NiW3Mo2 (Amm2)

This crystal was modelled from TiW3Mo2 (Amm2; itself made from W by substitution) by replacing Ti by Ni.

Method
Structure relaxed by r2SCAN in the program VASP. Relaxed separately: PBEsol (VASP) and the machine-learned potential PET-OMat-S.

Computing times, on virtual CPUs of a shared Intel Xeon server
Method | k-points | One run
r2SCAN (VASP) | 13×9×9 | not given
r2SCAN (GPAW) | 13×9×9 | 7 min on 8 CPUs
PBEsol (VASP) | 13×9×9 | not given
MS2 (VASP) | 13×9×9 | not given
PET-OMat-S | n/a | under 1 s on 1 CPU
One run is the wall time to compute the 6-atom cell from scratch, at fixed geometry with those k-points, plus any analysis of its bands, orbitals and charges, which differs between methods.

The properties listed below are for a state with no moment on Ni. The density of states is a broadened average over interpolated bands, and can be 20% or more from the value at the Fermi level itself.

Structure
The crystal is orthorhombic (Amm2). Its primitive cell in fractional coordinates:
a, b, c = 3.203, 6.857, 6.857 Å; α, β, γ = 36.87°, 90°, 90°
Ni 0 0.3363 0.3363
Mo 0 0.9954 0.9954
Mo 0.5 0.1689 0.1689
W 0.5 0.4967 0.4967
W 0.5 0.8326 0.8326
W 0 0.6702 0.6702

Stability
At 0 K, PET-OMat-S finds no imaginary vibration in a supercell of 12 atoms. In r2SCAN it is unstable against its elements.

Properties
Formation energy (eV/atom): r2SCAN gives 0.154, PBEsol gives 0.126, PET-OMat-S gives 0.127
Volume per atom (Å³): r2SCAN gives 15.06, PBEsol gives 14.80, PET-OMat-S gives 15.22
Bulk modulus (GPa): PET-OMat-S gives 256
Density of states at E_F (states/eV per atom): r2SCAN gives 0.67, PBEsol gives 0.76

It has no band gap in r2SCAN, and the states at the Fermi level are mainly W d, Mo d and Ni d.